Relaxed structures: VNi2

Films of VNi2 were cut with (001), (010) or (110) faces. Each has the bulk's composition, and bare surfaces. The in-plane lattice was held at the bulk's, and all atoms relaxed.

The (001) surface of VNi2 (Immm), 11.4 Å film, relaxed in PBE (GPAW):
9
Lattice="3.5644 0 0 0 2.537 0 0 0 23.1653" pbc="T T F"
Ni 0 0 6.553
V 1.782 1.269 7.794
Ni 0 0 9.073
Ni 1.782 1.269 10.306
V 0 0 11.583
Ni 1.782 1.269 12.859
Ni 0 0 14.092
V 1.782 1.269 15.371
Ni 0 0 16.613

The (110) surface of VNi2 (Immm), 10.3 Å film, relaxed in PBE (GPAW):
15
Lattice="4.3751 0 0 -2.1876 3.8101 0 0 0 21.2572" pbc="T T F"
V 1.32 0 6.53
Ni 3.571 1.266 6.543
Ni 1.384 2.544 6.543
V 2.953 0 8.541
Ni 0.78 1.266 8.558
Ni -1.408 2.544 8.558
V 0.028 0 10.629
Ni 2.215 1.276 10.629
Ni 0.028 2.534 10.629
V 1.478 0 12.717
Ni -0.724 1.266 12.699
Ni 1.463 2.544 12.699
V 3.111 0 14.727
Ni 0.859 1.266 14.714
Ni -1.328 2.544 14.714
